Computed properties of LaCrTeO6 (P-31m)

This crystal was built from LaCrTeO6 (P-31c) by rearranging the Cr and Te atoms into a pattern of space group P-31m.

We optimised the atoms and lattice with plane-wave r2SCAN in VASP, keeping the symmetry. For comparison we relaxed it with PBEsol (VASP).

Computing times, on virtual CPUs of a shared Intel Xeon server
Method | k-points | One run
r2SCAN (VASP) | 7×7×3 | not given
r2SCAN (GPAW) | 7×7×3 | 51 min on 8 CPUs
PBEsol (VASP) | 7×7×3 | not given
SCAN (VASP) | 7×7×3 | not given
HSE03 (VASP) | 4×4×2 | not given
One run is the wall time to compute the 18-atom cell from scratch, at fixed geometry with those k-points, plus any analysis of its bands, orbitals and charges, which differs between methods.

A machine-learned potential finds that this structure, once disturbed, distorts and gains at least 51 meV per atom. r2SCAN tends to overstate a metal's moments. Bulk LaCrTeO6 (P-31m order) was computed with parallel spins. At its relaxed geometry under PBEsol, one antiparallel start ends about 245 meV per magnetic atom higher, and no other order was tried.

The crystal is trigonal (P-31m). Its primitive cell in POSCAR format:
LaCrTeO6
1.0
2.6401 4.5727 0
2.6401 -4.5727 0
0 0 -10.3949
O Cr Te La
12 2 2 2
Direct
0.6179 0.6148 0.3518
0.0016 0.3821 0.3518
0.3852 0.9984 0.3518
0.3704 0.3672 0.6447
0.0016 0.6296 0.6447
0.6328 0.9984 0.6447
0.3852 0.3821 0.1482
0.0016 0.6148 0.1482
0.6179 0.9984 0.1482
0.6328 0.6296 0.8553
0.0016 0.3672 0.8553
0.3704 0.9984 0.8553
0.3349 0.6651 0.25
0.6683 0.3317 0.25
0.6683 0.3317 0.75
0.3349 0.6651 0.75
0.0016 0.9984 0.4515
0.0016 0.9984 0.0485

Method | Formation energy (eV/atom) | Spin moment per atom (μB) | Volume per atom (Å³)
r2SCAN | −2.122 | 0.26 | 13.94
PBEsol | −1.995 | 0.22 | 13.56

It has no band gap in r2SCAN, and the states at the Fermi level are mainly Cr d and O p.

At 0 K, the machine-learned potential MACE-MPA-0 finds it unstable, with imaginary vibration at the zone centre (down to 111i cm⁻¹). In r2SCAN another ordering, of space group P312, lies 280 meV/atom lower.